Relaxed structures: Sr3Ta2TiO9

The amount of N in Sr3Ta2TiO9 was varied, by putting it in place of one O atom (next to 2 Ta) in cells of 45 and 15 atoms. In each cell the atoms and the lattice relaxed.

Sr3Ta2TiO9 (P-3m1), relaxed in LDA (VASP):
{"group": "P-3m1", "cell": {"a": 5.592, "c": 6.853}, "sites": [["O", "3e", 0, 0.5, 0], ["O", "6i", 0.1657, 0.3314, 0.6653], ["Sr", "1a", 0, 0, 0], ["Sr", "2d", "1/3", "2/3", 0.3404], ["Ta", "2d", "1/3", "2/3", 0.8276], ["Ti", "1b", 0, 0, 0.5]]}

Sr3Ta2TiO9 (P-3m1), relaxed in HISS (our DFT code):
{"group": "P-3m1", "cell": {"a": 5.619, "c": 6.883}, "sites": [["O", "3e", 0, 0.5, 0], ["O", "6i", 0.1664, 0.3327, 0.666], ["Sr", "1a", 0, 0, 0], ["Sr", "2d", "1/3", "2/3", 0.3403], ["Ta", "2d", "1/3", "2/3", 0.8278], ["Ti", "1b", 0, 0, 0.5]]}

N substituting for O (next to 2 Ta) in Sr3Ta2TiO9 (P-3m1), 3.7% N, relaxed in r2SCAN (our DFT code):
45
Lattice="-2.8225 -4.888 6.917 5.6437 0.009 6.9228 -2.8222 4.9055 6.9295" pbc="T T T"
Ti -0.003 0.019 3.472
O -1.413 -0.83 4.601
O 1.414 -0.818 4.61
O -0.016 1.598 4.624
O -1.418 -2.389 6.948
O 1.423 -2.399 6.94
Sr 0 0.009 6.923
O 2.845 0.004 6.927
O -1.423 2.417 6.906
O 1.417 2.407 6.898
Ta 0.002 -3.299 8.079
Ta -2.825 1.644 8.121
Ta 2.821 1.645 8.111
O 0.015 -1.58 9.222
O -1.415 0.836 9.236
O 1.412 0.848 9.245
O 4.231 0.845 9.244
O -2.805 3.296 9.208
O -1.418 -4.025 9.265
Sr -2.791 -1.639 9.289
Sr 2.788 -1.63 9.265
Sr 0 3.291 9.255
Ti 0.003 -0.001 10.374
Sr -0.032 -3.231 11.474
O -4.243 -0.852 11.49
O -1.405 -0.845 11.498
O 1.412 -0.819 11.525
Sr -2.823 1.632 11.52
Sr 2.855 1.657 11.504
O 1.414 4.073 11.529
O 2.849 -3.275 11.577
O -0.018 1.627 11.567
Ta -2.825 -1.571 12.684
Ta 2.822 -1.618 12.658
Ta 0.002 3.279 12.655
O 1.41 -2.431 13.843
N -2.823 0.018 13.846
Sr -0.023 0.016 13.843
O 2.798 0.023 13.842
O 1.41 2.466 13.849
Sr -5.623 0.019 13.85
O -0.028 -1.586 16.109
O -1.402 0.887 16.203
O 1.407 0.859 16.17
Ti -0.001 0.022 17.308

N substituting for O (next to 2 Ta) in Sr3Ta2TiO9 (P-3m1), 3.7% N, relaxed in PBEsol (our DFT code):
45
Lattice="-2.8112 -4.8683 6.8902 5.6211 0.0097 6.8965 -2.811 4.8874 6.9038" pbc="T T T"
Ti -0.003 0.016 3.458
O -1.403 -0.828 4.577
O 1.404 -0.813 4.586
O -0.017 1.585 4.607
O -1.412 -2.378 6.923
O 1.416 -2.388 6.914
Sr 0 0.01 6.897
O 2.834 0.005 6.901
O -1.417 2.407 6.879
O 1.411 2.397 6.87
Ta 0.002 -3.279 8.052
Ta -2.815 1.639 8.09
Ta 2.811 1.639 8.081
O -1.417 -4.007 9.236
O 0.017 -1.566 9.187
Sr 2.778 -1.623 9.233
O -1.405 0.832 9.207
O 1.403 0.847 9.217
O 4.218 0.844 9.216
O -2.792 3.293 9.174
Sr -0.001 3.285 9.216
Sr -2.78 -1.632 9.255
Ti 0.002 0.003 10.335
Sr -0.032 -3.217 11.428
O -4.23 -0.85 11.439
O -1.395 -0.842 11.448
O 2.839 -3.27 11.533
O 1.402 -0.815 11.474
Sr -2.811 1.621 11.482
O -0.02 1.614 11.523
Sr 2.842 1.652 11.457
O 1.413 4.059 11.478
Ta -2.814 -1.57 12.632
Ta 2.81 -1.61 12.609
Ta 0.003 3.268 12.607
O 1.405 -2.42 13.79
Sr -5.59 0.02 13.798
N -2.812 0.019 13.794
Sr -0.033 0.018 13.79
O 2.786 0.024 13.789
O 1.405 2.458 13.797
O -0.03 -1.569 16.048
O -1.393 0.888 16.149
O 1.396 0.858 16.116
Ti -0.001 0.024 17.242

N substituting for O (next to 2 Ta) in Sr3Ta2TiO9 (P-3m1), 3.7% N, relaxed in HISS (our DFT code):
45
Lattice="-2.8068 -4.8611 6.8781 5.6131 0.0083 6.8837 -2.8066 4.8774 6.8896" pbc="T T T"
Ti -0.009 0.018 3.453
O -1.401 -0.821 4.574
O 1.408 -0.814 4.585
O -0.016 1.587 4.591
O -1.409 -2.377 6.907
O 1.417 -2.388 6.903
Sr 0 0.008 6.884
O 2.828 0.001 6.887
O -1.417 2.404 6.865
O 1.409 2.393 6.861
Ta 0.001 -3.282 8.032
Ta -2.809 1.632 8.074
Ta 2.807 1.635 8.065
O -1.41 -4.005 9.215
Sr -2.777 -1.633 9.239
O 0.015 -1.57 9.177
Sr 2.773 -1.621 9.22
O -1.408 0.83 9.183
O 1.401 0.837 9.194
O 4.212 0.833 9.192
O -2.789 3.278 9.16
Sr 0.004 3.276 9.2
Ti 0.008 -0.002 10.315
Sr -0.03 -3.211 11.407
O -4.223 -0.84 11.423
O -1.398 -0.839 11.431
Sr 2.839 1.646 11.432
O 2.83 -3.252 11.504
O 1.401 -0.808 11.459
Sr -2.811 1.617 11.457
O -0.018 1.616 11.497
O 1.409 4.051 11.464
Ta -2.808 -1.562 12.614
Ta 2.805 -1.611 12.587
Ta 0.002 3.262 12.584
O 1.403 -2.418 13.765
Sr -5.586 0.022 13.768
N -2.807 0.016 13.768
Sr -0.028 0.011 13.768
O 2.785 0.024 13.764
O 1.403 2.451 13.77
O -0.024 -1.584 16.025
O -1.391 0.873 16.113
O 1.397 0.851 16.077
Ti 0 0.02 17.21

N substituting for O (next to 2 Ta) in Sr3Ta2TiO9 (P-3m1), 3.7% N, relaxed in HSE06 (our DFT code):
45
Lattice="-2.8162 -4.8776 6.9015 5.6317 0.0093 6.9077 -2.816 4.8958 6.9144" pbc="T T T"
Ti -0.006 0.02 3.465
O -1.407 -0.823 4.59
O 1.41 -0.814 4.599
O -0.016 1.592 4.607
O -1.415 -2.385 6.931
O 1.421 -2.395 6.924
Sr 0 0.009 6.908
O 2.838 0.003 6.91
O -1.421 2.413 6.891
O 1.415 2.403 6.885
Ta 0.002 -3.291 8.061
Ta -2.819 1.64 8.103
Ta 2.816 1.642 8.093
O -1.417 -4.02 9.247
O 0.015 -1.573 9.209
Sr 2.784 -1.627 9.249
O -1.411 0.833 9.217
O 1.407 0.842 9.226
O 4.226 0.838 9.226
O -2.8 3.29 9.193
Sr 0.002 3.291 9.23
Sr -2.786 -1.636 9.271
Ti 0.006 -0.001 10.35
Sr -0.03 -3.223 11.446
O 2.84 -3.265 11.544
O -4.237 -0.843 11.463
O -1.4 -0.839 11.471
O 1.406 -0.811 11.498
Sr -2.818 1.623 11.5
O -0.017 1.624 11.537
Sr 2.848 1.654 11.474
O 1.414 4.069 11.502
Ta 2.815 -1.614 12.631
Ta 0.003 3.274 12.628
Ta -2.818 -1.568 12.657
O 1.408 -2.425 13.812
Sr -5.601 0.022 13.818
N -2.816 0.018 13.816
Sr -0.032 0.015 13.814
O 2.793 0.025 13.813
O 1.408 2.462 13.819
O -0.025 -1.585 16.081
O 1.401 0.855 16.136
O -1.395 0.88 16.169
Ti 0 0.023 17.27

N substituting for O (next to 2 Ta) in Sr3Ta2TiO9 (P-3m1), 11.1% N, relaxed in r2SCAN (our DFT code):
{"group": "C2/m", "cell": {"a": 9.81, "b": 5.635, "c": 6.914, "beta": 90.35}, "sites": [["N", "2b", 0, 0.5, 0], ["O", "4e", 0.25, 0.25, 0], ["O", "4i", 0.1571, 0, 0.3225], ["O", "8j", 0.0918, 0.2494, 0.6576], ["Sr", "2a", 0, 0, 0], ["Sr", "4i", 0.1685, 0.5, 0.3381], ["Ta", "4i", 0.1618, 0.5, 0.8336], ["Ti", "2c", 0, 0, 0.5]]}

N substituting for O (next to 2 Ta) in Sr3Ta2TiO9 (P-3m1), 11.1% N, relaxed in PBEsol (our DFT code):
{"group": "C2/m", "cell": {"a": 9.775, "b": 5.612, "c": 6.89, "beta": 90.37}, "sites": [["N", "2b", 0, 0.5, 0], ["O", "4e", 0.25, 0.25, 0], ["O", "4i", 0.1553, 0, 0.3205], ["O", "8j", 0.0929, 0.2489, 0.6557], ["Sr", "2a", 0, 0, 0], ["Sr", "4i", 0.168, 0.5, 0.3368], ["Ta", "4i", 0.1625, 0.5, 0.8327], ["Ti", "2c", 0, 0, 0.5]]}

N substituting for O (next to 2 Ta) in Sr3Ta2TiO9 (P-3m1), 11.1% N, relaxed in LDA (VASP):
{"group": "C2/m", "cell": {"a": 9.713, "b": 5.577, "c": 6.849, "beta": 90.34}, "sites": [["N", "2b", 0, 0.5, 0], ["O", "4e", 0.25, 0.25, 0], ["O", "4i", 0.154, 0, 0.3187], ["O", "8j", 0.0939, 0.2485, 0.6542], ["Sr", "2a", 0, 0, 0], ["Sr", "4i", 0.1679, 0.5, 0.3366], ["Ta", "4i", 0.163, 0.5, 0.8322], ["Ti", "2c", 0, 0, 0.5]]}

N substituting for O (next to 2 Ta) in Sr3Ta2TiO9 (P-3m1), 11.1% N, relaxed in HISS (our DFT code):
{"group": "C2/m", "cell": {"a": 9.752, "b": 5.603, "c": 6.875, "beta": 90.34}, "sites": [["N", "2b", 0, 0.5, 0], ["O", "4e", 0.25, 0.25, 0], ["O", "4i", 0.1577, 0, 0.3241], ["O", "8j", 0.091, 0.2489, 0.6577], ["Sr", "2a", 0, 0, 0], ["Sr", "4i", 0.1683, 0.5, 0.3381], ["Ta", "4i", 0.1616, 0.5, 0.8337], ["Ti", "2c", 0, 0, 0.5]]}

N substituting for O (next to 2 Ta) in Sr3Ta2TiO9 (P-3m1), 11.1% N, relaxed in HSE06 (our DFT code):
{"group": "C2/m", "cell": {"a": 9.79, "b": 5.622, "c": 6.9, "beta": 90.38}, "sites": [["N", "2b", 0, 0.5, 0], ["O", "4e", 0.25, 0.25, 0], ["O", "4i", 0.1573, 0, 0.3238], ["O", "8j", 0.0911, 0.2489, 0.6575], ["Sr", "2a", 0, 0, 0], ["Sr", "4i", 0.1682, 0.5, 0.3378], ["Ta", "4i", 0.1618, 0.5, 0.8335], ["Ti", "2c", 0, 0, 0.5]]}
